Magnetic moments of Li7Ni9Sb8 (Fm-3m)

The starting structure is that of Ru9Zn7Sb8 (Fm-3m), with Ru replaced by Ni, and Zn replaced by Li.

VASP relaxed the atoms and the lattice in PBE, with PBE PAW potentials (Li_sv, Ni_pv, Sb), a 520 eV cutoff, Gaussian smearing of 0.1 eV and 4×4×4 k-points along the computed cell's own vectors. The spins are collinear and spin–orbit coupling is left out, so no moment has an orbital part. An atom's moment is the part within a sphere round it, so the atoms' moments needn't add up to the cell's.

Computing times, on virtual CPUs of a shared server
Method | k-points | Work | Runs | Total CPU time
PBE (VASP) | 4×4×4 | 1 cell of 24 atoms, relaxed | 4 | 2.7 h
A total includes any relaxation, mostly from another method's geometry, and further runs for band edges, spin states, other properties or references, whose cells and meshes can differ.

The PBE formation energy is against the pure elements, each relaxed by the same method, and has no fitted corrections. In a test on known compounds, such values lay typically 0.05 eV per atom from measured enthalpies, and over 0.18 in one case of ten. It doesn't show whether the crystal is stable against other compounds.

The crystal is cubic, Fm-3m (No. 225), with a = 11.556 Å. These and the sites are of the conventional cell, and the computed one has 24 atoms.

Element | Site | Position | Spin moment in PBE (μB)
Li | 24d | 0, 1/4, 1/4 | 0.00
Li | 4a | 0, 0, 0 | 0.00
Ni | 32f | 0.1203, 0.1203, 0.1203 | 0.00
Ni | 4b | 0, 0, 1/2 | 0.00
Sb | 24e | 0, 0, 0.2643 | 0.00
Sb | 8c | 1/4, 1/4, 1/4 | 0.00

Net spin moment of the 24-atom cell: PBE gives 0.00 μB
Formation energy: PBE gives −0.380 eV/atom
Volume: PBE gives 16.08 Å³ per atom

In PBE the state given has no atom with a moment of 0.1 μB or more, and no gap or one of under 0.1 eV. Its spins started with sizes of 1.5 μB on Ni. The crystal was first relaxed from a start with parallel spins, and two other patterns of signs were then tried at that geometry. Both ended with much the same moments as the first. An order that wasn't tried may lie lower. The relaxation kept the symmetry of the atoms and their starting spins. Any distortions of under 0.02 Å were then averaged out.